Relaxed structures: Ga2PSb

The outermost plane of Ga on both faces of a (010) film of Ga2PSb was replaced by B, Al or In. The film has 16 atoms in its cell. They relaxed, at the in-plane lattice that an earlier step gave it.

A (010) film of Ga2PSb, about 7 Å thick ({11-20} on the underlying hexagonal axes), relaxed in PBEsol (our DFT code):
16
Lattice="7.1073 -0.0508 0 -1.9258 6.0386 0 0 0 18.4882" pbc="T T F"
Sb 2.591 2.994 6.443
P 0 0 6.472
Ga 5.142 1.515 6.645
Ga 0.04 4.472 6.645
Ga 0.993 1.442 8.119
Ga 4.188 4.546 8.119
Sb 3.554 -0.025 8.324
P -0.963 3.019 8.386
P 0 0 10.103
Sb 2.591 2.994 10.164
Ga 5.151 1.527 10.369
Ga 0.03 4.461 10.369
Ga 1.002 1.453 11.843
Ga 4.179 4.535 11.843
Sb 3.554 -0.025 12.045
P -0.963 3.019 12.016

A (010) film of Ga2PSb, about 7 Å thick ({11-20} on the underlying hexagonal axes), relaxed in r2SCAN (our DFT code):
16
Lattice="7.1073 -0.0508 0 -1.9258 6.0386 0 0 0 18.4882" pbc="T T F"
Sb 2.591 2.994 6.267
P 0 0 6.472
Ga 5.114 1.476 6.668
Ga 0.067 4.511 6.668
Ga 1.038 1.512 7.997
Ga 4.143 4.476 7.997
P -0.963 3.019 8.302
Sb 3.554 -0.025 8.369
Sb 2.591 2.994 10.119
P 0 0 10.186
Ga 5.106 1.457 10.491
Ga 0.075 4.531 10.491
Ga 1.03 1.492 11.82
Ga 4.152 4.496 11.82
P -0.963 3.019 12.016
Sb 3.554 -0.025 12.221

A (010) film of Ga2PSb, about 7 Å thick ({11-20} on the underlying hexagonal axes), relaxed in LDA (CP2K):
16
Lattice="7.1073 -0.0508 0 -1.9258 6.0386 0 0 0 18.4882" pbc="T T F"
P 0 0 6.515
Sb 2.591 2.994 6.452
Ga 5.142 1.503 6.673
Ga 0.039 4.484 6.673
Ga 1.002 1.459 8.122
Ga 4.18 4.528 8.122
Sb 3.554 -0.025 8.32
P -0.963 3.019 8.376
P 0 0 10.112
Sb 2.591 2.994 10.168
Ga 5.143 1.509 10.367
Ga 0.039 4.479 10.367
Ga 1.002 1.465 11.815
Ga 4.179 4.523 11.815
Sb 3.554 -0.025 12.037
P -0.963 3.019 11.973

A (010) film of Ga2PSb, about 7 Å thick ({11-20} on the underlying hexagonal axes), with B for the outermost Ga, relaxed in PBEsol (our DFT code):
16
Lattice="7.1073 -0.0508 0 -1.9258 6.0386 0 0 0 18.602" pbc="T T F"
Sb 2.591 2.994 6.727
P 0 0 7.312
P -0.963 3.019 7.33
Sb 3.554 -0.025 7.405
B 6.517 1.425 8.439
B -1.335 4.563 8.439
Ga 1.409 2.018 8.918
Ga 3.772 3.97 8.918
Ga 4.735 0.951 9.684
Ga 0.446 5.037 9.684
B -0.372 1.544 10.163
B 5.554 4.444 10.163
Sb 2.591 2.994 11.197
P 0 0 11.272
P -0.963 3.019 11.29
Sb 3.554 -0.025 11.875

A (010) film of Ga2PSb, about 7 Å thick ({11-20} on the underlying hexagonal axes), with Al for the outermost Ga, relaxed in PBEsol (our DFT code):
16
Lattice="7.1073 -0.0508 0 -1.9258 6.0386 0 0 0 18.602" pbc="T T F"
Sb 2.591 2.994 6.381
P 0 0 6.522
Al 5.17 1.493 6.767
Al 0.011 4.495 6.767
Ga 1.051 1.495 8.1
Ga 4.131 4.492 8.1
Sb 3.554 -0.025 8.345
P -0.963 3.019 8.412
P 0 0 10.19
Sb 2.591 2.994 10.257
Ga 5.094 1.473 10.502
Ga 0.088 4.515 10.502
Al 0.974 1.476 11.835
Al 4.207 4.512 11.835
P -0.963 3.019 12.08
Sb 3.554 -0.025 12.221

A (010) film of Ga2PSb, about 7 Å thick ({11-20} on the underlying hexagonal axes), with Al for the outermost Ga, relaxed in r2SCAN (our DFT code):
16
Lattice="7.1073 -0.0508 0 -1.9258 6.0386 0 0 0 18.602" pbc="T T F"
Sb 2.591 2.994 5.913
P 0 0 6.388
Al 5.122 1.369 6.78
Al 0.06 4.619 6.78
Ga 1.14 1.645 7.696
Ga 4.041 4.343 7.696
P -0.963 3.019 8.153
Sb 3.554 -0.025 8.497
Sb 2.591 2.994 10.105
P 0 0 10.449
Ga 5.004 1.323 10.906
Ga 0.178 4.665 10.906
Al 1.023 1.6 11.823
Al 4.159 4.388 11.823
P -0.963 3.019 12.214
Sb 3.554 -0.025 12.689

A (010) film of Ga2PSb, about 7 Å thick ({11-20} on the underlying hexagonal axes), with Al for the outermost Ga, relaxed in LDA (CP2K):
16
Lattice="7.1073 -0.0508 0 -1.9258 6.0386 0 0 0 18.602" pbc="T T F"
Sb 2.591 2.994 6.39
P 0 0 6.567
Al 5.172 1.475 6.791
Al 0.009 4.513 6.791
Ga 1.061 1.513 8.101
Ga 4.121 4.475 8.101
Sb 3.554 -0.025 8.332
P -0.963 3.019 8.388
P 0 0 10.214
Sb 2.591 2.994 10.27
Ga 5.084 1.455 10.501
Ga 0.098 4.532 10.501
Al 0.972 1.493 11.811
Al 4.209 4.494 11.811
P -0.963 3.019 12.035
Sb 3.554 -0.025 12.212

A (010) film of Ga2PSb, about 7 Å thick ({11-20} on the underlying hexagonal axes), with In for the outermost Ga, relaxed in PBEsol (our DFT code):
16
Lattice="7.1073 -0.0508 0 -1.9258 6.0386 0 0 0 18.602" pbc="T T F"
In 5.157 1.623 6.342
In 0.025 4.365 6.342
Sb 2.591 2.994 6.532
P 0 0 6.582
Sb 3.554 -0.025 8.311
Ga 0.99 1.429 8.275
Ga 4.192 4.559 8.275
P -0.963 3.019 8.5
P 0 0 10.102
Ga 5.155 1.54 10.327
Sb 2.591 2.994 10.291
Ga 0.027 4.448 10.327
P -0.963 3.019 12.02
Sb 3.554 -0.025 12.07
In 0.988 1.345 12.26
In 4.194 4.643 12.26

A (010) film of Ga2PSb, about 7 Å thick ({11-20} on the underlying hexagonal axes), with In for the outermost Ga, relaxed in r2SCAN (our DFT code):
16
Lattice="7.1073 -0.0508 0 -1.9258 6.0386 0 0 0 18.602" pbc="T T F"
In 5.171 1.637 6.302
In 0.01 4.351 6.302
P 0 0 6.52
Sb 2.591 2.994 6.49
Sb 3.554 -0.025 8.229
Ga 0.981 1.408 8.232
Ga 4.2 4.58 8.232
P -0.963 3.019 8.512
P 0 0 10.09
Ga 5.163 1.561 10.37
Sb 2.591 2.994 10.373
Ga 0.018 4.427 10.37
Sb 3.554 -0.025 12.112
P -0.963 3.019 12.082
In 0.973 1.331 12.3
In 4.208 4.656 12.3

A (010) film of Ga2PSb, about 7 Å thick ({11-20} on the underlying hexagonal axes), with In for the outermost Ga, relaxed in LDA (CP2K):
16
Lattice="7.1073 -0.0508 0 -1.9258 6.0386 0 0 0 18.602" pbc="T T F"
In 5.151 1.616 6.386
In 0.031 4.372 6.386
Sb 2.591 2.994 6.536
P 0 0 6.607
Sb 3.554 -0.025 8.319
Ga 0.995 1.439 8.272
Ga 4.186 4.549 8.272
P -0.963 3.019 8.508
P 0 0 10.094
Ga 5.149 1.529 10.33
Sb 2.591 2.994 10.283
Ga 0.033 4.458 10.33
P -0.963 3.019 11.995
Sb 3.554 -0.025 12.066
In 0.994 1.353 12.216
In 4.188 4.635 12.216
